Monoclinic Mg5S4Se from first principles

Mg5S4Se was derived from Zn5S4Se (Cm; itself made from ZnS by substitution) by replacing Zn by Mg.

Method
The geometry is from r2SCAN (VASP, 450 eV cutoff) under symmetry constraints. Values from PBEsol (VASP) and the machine-learned potential PET-OMat-S follow a separate relaxation.

Computing times, on virtual CPUs of a shared server
Method | k-points | Work | Runs | Total CPU time
r2SCAN (VASP) | 6×6×6 | 4 cells of 10 atoms, relaxed | 36 | 14 h
PBEsol (VASP) | 6×6×6 | 4 cells of 10 atoms, relaxed | 39 | 2.2 h
PET-OMat-S | n/a | 4 cells of 10 atoms, relaxed, some with phonons and elastic constants | 388 | 4.1 min
This crystal was computed as one of a series. A total includes any relaxation, mostly from another method's geometry, and further runs for band edges, spin states, other properties or references, whose cells and meshes can differ.

The formation energy's elemental references include the S8 molecule.

Structure
The crystal is monoclinic (Cm). Its primitive cell in JSON:
{"lattice_angstrom": [[0.0, -4.0382, 0.0], [6.6952, 2.0191, -0.0049], [1.8196, 2.0191, 8.5995]], "species": ["S", "S", "S", "S", "Mg", "Mg", "Mg", "Mg", "Mg", "Se"], "fractional": [[0.6027, 0.0532, 0.1522], [0.4019, 0.4476, 0.3561], [0.1972, 0.8508, 0.5436], [0.9972, 0.2471, 0.7472], [0.008, 0.0139, 0.002], [0.8027, 0.3947, 0.2108], [0.5983, 0.7993, 0.3973], [0.3979, 0.1944, 0.6015], [0.193, 0.5978, 0.7881], [0.8012, 0.6512, 0.9511]]}

Stability
At 0 K, PET-OMat-S finds no imaginary vibration in a supercell of 80 atoms.

Properties
Band gap (eV): r2SCAN gives 3.66, PBEsol gives 2.85
Formation energy (eV/atom): r2SCAN gives −1.613, PBEsol gives −1.370, PET-OMat-S gives −1.383
Volume per atom (Å³): r2SCAN gives 23.25, PBEsol gives 23.21, PET-OMat-S gives 23.82
Bulk modulus (GPa): PET-OMat-S gives 52

In r2SCAN the gap is nearly direct; the valence edge is mainly Se p; the conduction edge is mainly S s and Mg s.